Relaxed structures: HfZrTi2N4

Biaxial strain was applied to HfZrTi2N4 in the (100) plane. Positive strain is tensile. Indices refer to the conventional cell of the ordered crystal (Pmmm). On the tetragonal axes of the simpler crystal in which Zr and Hf aren't told apart, (100) is of the type {100}. The atoms and the rest of the lattice relaxed, so that the only stress is the imposed one.

HfZrTi2N4 (Pmmm), -2.4% biaxial strain in the (100) plane, relaxed in PBEsol (VASP):
{"group": "Pmmm", "cell": {"a": 3.154, "b": 4.278, "c": 6.067}, "sites": [["Hf", "1c", 0, 0, 0.5], ["N", "1e", 0, 0.5, 0], ["N", "1g", 0, 0.5, 0.5], ["N", "2s", 0.5, 0, 0.2548], ["Ti", "2t", 0.5, 0.5, 0.2478], ["Zr", "1a", 0, 0, 0]]}

HfZrTi2N4 (Pmmm), -1.2% biaxial strain in the (100) plane, relaxed in PBEsol (VASP):
{"group": "Pmmm", "cell": {"a": 3.129, "b": 4.331, "c": 6.142}, "sites": [["Hf", "1c", 0, 0, 0.5], ["N", "1e", 0, 0.5, 0], ["N", "1g", 0, 0.5, 0.5], ["N", "2s", 0.5, 0, 0.255], ["Ti", "2t", 0.5, 0.5, 0.2471], ["Zr", "1a", 0, 0, 0]]}

HfZrTi2N4 (Pmmm), +1.2% biaxial strain in the (100) plane, relaxed in PBEsol (VASP):
{"group": "Pmmm", "cell": {"a": 3.084, "b": 4.436, "c": 6.291}, "sites": [["Hf", "1c", 0, 0, 0.5], ["N", "1e", 0, 0.5, 0], ["N", "1g", 0, 0.5, 0.5], ["N", "2s", 0.5, 0, 0.2553], ["Ti", "2t", 0.5, 0.5, 0.2469], ["Zr", "1a", 0, 0, 0]]}

HfZrTi2N4 (Pmmm), +2.4% biaxial strain in the (100) plane, relaxed in PBEsol (VASP):
{"group": "Pmmm", "cell": {"a": 3.062, "b": 4.489, "c": 6.365}, "sites": [["Hf", "1c", 0, 0, 0.5], ["N", "1e", 0, 0.5, 0], ["N", "1g", 0, 0.5, 0.5], ["N", "2s", 0.5, 0, 0.2555], ["Ti", "2t", 0.5, 0.5, 0.2472], ["Zr", "1a", 0, 0, 0]]}

HfZrTi2N4 (Pmmm), +2.4% biaxial strain in the (100) plane, other dimensions held, relaxed in PBEsol (VASP):
{"group": "Pmmm", "cell": {"a": 3.106, "b": 4.489, "c": 6.365}, "sites": [["Hf", "1c", 0, 0, 0.5], ["N", "1e", 0, 0.5, 0], ["N", "1g", 0, 0.5, 0.5], ["N", "2s", 0.5, 0, 0.2557], ["Ti", "2t", 0.5, 0.5, 0.2463], ["Zr", "1a", 0, 0, 0]]}
